Relaxed structures: C

Films of C with (101) faces were cut to different thicknesses. Hydrogen caps every broken bond. The in-plane lattice was held at the bulk's, and all atoms relaxed.

The (101) surface of C (I4/mmm), 4.3 Å film, hydrogen-capped, relaxed in LDA (GPAW):
12
Lattice="3.2995 -0.0001 0 -0.4664 3.2663 0 0 0 17.9803" pbc="T T F"
H 0.143 1.162 6.529
H 1.703 2.961 6.529
C 0.475 1.434 7.545
C 1.48 2.593 7.545
C 0.933 0.224 8.297
C 2.743 2.311 8.297
C 1.399 0.615 9.683
C 2.422 1.794 9.683
C 0.385 1.512 10.435
C 1.39 2.671 10.435
H 0.162 1.145 11.451
H 1.723 2.944 11.451

The (101) surface of C (I4/mmm), 6.5 Å film, hydrogen-capped, relaxed in LDA (GPAW):
16
Lattice="3.2995 -0.0001 0 -0.4664 3.2663 0 0 0 20.1352" pbc="T T F"
H 0.143 1.161 6.529
H 1.703 2.961 6.529
C 0.475 1.434 7.545
C 1.48 2.593 7.545
C 0.932 0.224 8.297
C 2.743 2.312 8.297
C 1.399 0.616 9.679
C 2.421 1.795 9.679
C 0.377 1.502 10.456
C 1.4 2.681 10.456
C 0.055 0.985 11.838
C 1.866 3.072 11.838
C 1.318 0.704 12.591
C 2.323 1.862 12.591
H 1.095 0.336 13.607
H 2.655 2.135 13.607

The (101) surface of C (I4/mmm), 8.6 Å film, hydrogen-capped, relaxed in LDA (GPAW):
20
Lattice="3.2995 -0.0001 0 -0.4664 3.2663 0 0 0 22.2902" pbc="T T F"
H 0.143 1.161 6.528
H 1.704 2.961 6.528
C 0.476 1.434 7.544
C 1.48 2.593 7.544
C 0.933 0.224 8.297
C 2.743 2.311 8.297
C 1.399 0.615 9.678
C 2.422 1.795 9.678
C 0.377 1.502 10.456
C 1.399 2.681 10.456
C 0.054 0.986 11.834
C 1.865 3.073 11.834
C 1.309 0.693 12.612
C 2.332 1.872 12.612
C 0.988 0.176 13.994
C 2.798 2.263 13.994
C -0.044 1.053 14.746
C 1.784 3.161 14.746
H 0.289 1.326 15.762
H 1.561 2.793 15.762

The (101) surface of C (I4/mmm), 10.8 Å film, hydrogen-capped, relaxed in LDA (GPAW):
24
Lattice="3.2995 -0.0001 0 -0.4664 3.2663 0 0 0 24.4451" pbc="T T F"
H 0.143 1.161 6.527
H 1.704 2.961 6.527
C 0.476 1.434 7.543
C 1.481 2.593 7.543
C 0.933 0.224 8.296
C 2.743 2.311 8.296
C 1.399 0.615 9.678
C 2.422 1.795 9.678
C 0.377 1.502 10.455
C 1.399 2.681 10.455
C 0.055 0.985 11.833
C 1.865 3.073 11.833
C 1.31 0.693 12.612
C 2.332 1.872 12.612
C 0.987 0.177 13.99
C 2.798 2.264 13.99
C -0.035 1.063 14.767
C 1.776 3.15 14.767
C 0.432 1.455 16.149
C 1.454 2.633 16.149
C 0.889 0.244 16.902
C 2.717 2.352 16.902
H 1.221 0.517 17.918
H 2.494 1.984 17.918
